Relaxed structures: CaSi2

The crystal structure of CaSi2 was changed from R-3m to P-3m1, fluorite or AlB2 type. The composition was held, and the atoms and the lattice relaxed within each structure's symmetry.

CaSi2 (R-3m), relaxed in revPBE (ABINIT):
{"group": "R-3m", "cell": {"a": 3.89, "c": 30.592}, "sites": [["Ca", "6c", 0, 0, 0.0801], ["Si", "6c", 0, 0, 0.1824], ["Si", "6c", 0, 0, 0.3467]]}

CaSi2 (R-3m), relaxed in LAK (VASP):
{"group": "R-3m", "cell": {"a": 3.864, "c": 30.586}, "sites": [["Ca", "6c", 0, 0, 0.0805], ["Si", "6c", 0, 0, 0.182], ["Si", "6c", 0, 0, 0.3469]]}

CaSi2 (R-3m), relaxed in vdW-DF (SIESTA):
{"group": "R-3m", "cell": {"a": 3.924, "c": 30.759}, "sites": [["Ca", "6c", 0, 0, 0.0807], ["Si", "6c", 0, 0, 0.1829], ["Si", "6c", 0, 0, 0.3478]]}

CaSi2 (P-3m1), relaxed in revPBE (ABINIT):
{"group": "P-3m1", "cell": {"a": 3.897, "c": 5.005}, "sites": [["Ca", "1a", 0, 0, 0], ["Si", "2d", "1/3", "2/3", 0.4142]]}

CaSi2 (P-3m1), relaxed in LAK (VASP):
{"group": "P-3m1", "cell": {"a": 3.867, "c": 5.017}, "sites": [["Ca", "1a", 0, 0, 0], ["Si", "2d", "1/3", "2/3", 0.4149]]}

CaSi2 (P-3m1), relaxed in vdW-DF (SIESTA):
{"group": "P-3m1", "cell": {"a": 3.932, "c": 5.039}, "sites": [["Ca", "1a", 0, 0, 0], ["Si", "2d", "1/3", "2/3", 0.4094]]}

CaSi2 (Fm-3m), unstable to distortion according to a learned potential, relaxed in PBEsol (VASP):
{"group": "Fm-3m", "cell": {"a": 6.509}, "sites": [["Ca", "4a", 0, 0, 0], ["Si", "8c", 0.25, 0.25, 0.25]]}

CaSi2 (Fm-3m), unstable to distortion according to a learned potential, relaxed in revPBE (ABINIT):
{"group": "Fm-3m", "cell": {"a": 6.655}, "sites": [["Ca", "4a", 0, 0, 0], ["Si", "8c", 0.25, 0.25, 0.25]]}

CaSi2 (Fm-3m), unstable to distortion according to a learned potential, relaxed in LAK (VASP):
{"group": "Fm-3m", "cell": {"a": 6.665}, "sites": [["Ca", "4a", 0, 0, 0], ["Si", "8c", 0.25, 0.25, 0.25]]}

CaSi2 (Fm-3m), unstable to distortion according to a learned potential, relaxed in vdW-DF (SIESTA):
{"group": "Fm-3m", "cell": {"a": 6.775}, "sites": [["Ca", "4a", 0, 0, 0], ["Si", "8c", 0.25, 0.25, 0.25]]}

CaSi2 (P6/mmm), unstable to distortion according to a learned potential, relaxed in PBEsol (VASP):
{"group": "P6/mmm", "cell": {"a": 4.054, "c": 4.175}, "sites": [["Ca", "1a", 0, 0, 0], ["Si", "2d", "1/3", "2/3", 0.5]]}

CaSi2 (P6/mmm), unstable to distortion according to a learned potential, relaxed in revPBE (ABINIT):
{"group": "P6/mmm", "cell": {"a": 4.107, "c": 4.294}, "sites": [["Ca", "1a", 0, 0, 0], ["Si", "2d", "1/3", "2/3", 0.5]]}

CaSi2 (P6/mmm), unstable to distortion according to a learned potential, relaxed in LAK (VASP):
{"group": "P6/mmm", "cell": {"a": 4.013, "c": 4.342}, "sites": [["Ca", "1a", 0, 0, 0], ["Si", "2d", "1/3", "2/3", 0.5]]}

CaSi2 (P6/mmm), unstable to distortion according to a learned potential, relaxed in vdW-DF (SIESTA):
{"group": "P6/mmm", "cell": {"a": 4.182, "c": 4.28}, "sites": [["Ca", "1a", 0, 0, 0], ["Si", "2d", "1/3", "2/3", 0.5]]}
